Monoclinic TiPd2NiSi4 from first principles

TiPd2NiSi4 was modelled from PtPd2NiSi4 (Pm; itself made from PtSi by substitution) by replacing Pt by Ti.

The DFT code relaxed the cell in PBEsol, with the DFT code's soft PAW datasets, plane waves to 420 eV, Gaussian smearing of 0.1 eV. A copy was also relaxed with the machine-learned potential MACE-MPA-0.

Computing times, on virtual CPUs of a shared Intel Xeon (Granite Rapids) server
Method | k-points | One run
PBEsol | 4×10×4 | 3.2 min on 2 CPUs
r2SCAN | 4×10×4 | 5 min on 2 CPUs
MACE-MPA-0 | n/a | under 1 s on 1 CPU
One run is the wall time to compute the 16-atom cell from scratch, at fixed geometry with those k-points, plus any analysis of its bands, orbitals and charges, which differs between methods.

The density of states is a broadened average over interpolated bands, and can be 20% or more from the value at the Fermi level itself. The properties listed below are for a state with no moment on Ni.

Formation energy (eV/atom): PBEsol gives −0.530, MACE-MPA-0 gives −0.469
Volume per atom (Å³): PBEsol gives 14.11, MACE-MPA-0 gives 14.32
Bulk modulus (GPa): MACE-MPA-0 gives 132
Density of states within 0.4 eV of E_F (states/eV per atom): PBEsol gives 0.44

It has no band gap in PBEsol, and the states at the Fermi level are mainly Ti d and Si p.

At 0 K, MACE-MPA-0 finds no imaginary vibration in a supercell of 64 atoms.

The crystal is monoclinic (Pm). Its primitive cell in fractional coordinates:
a, b, c = 8.275, 3.288, 8.361 Å; α, β, γ = 90°, 97.04°, 90°
Si 0.2855 0 0.3523
Si 0.7035 0.5 0.6438
Si 0.8719 0 0.3048
Si 0.1357 0.5 0.689
Si 0.8073 0 0.8808
Si 0.2047 0.5 0.1249
Si 0.3664 0 0.8068
Si 0.622 0.5 0.1971
Ni 0.0931 0.5 0.3948
Ni 0.3999 0 0.0967
Pd 0.9138 0 0.5988
Pd 0.0986 0 0.909
Pd 0.9102 0.5 0.096
Pd 0.5921 0.5 0.9095
Ti 0.5902 0 0.4148
Ti 0.4049 0.5 0.5808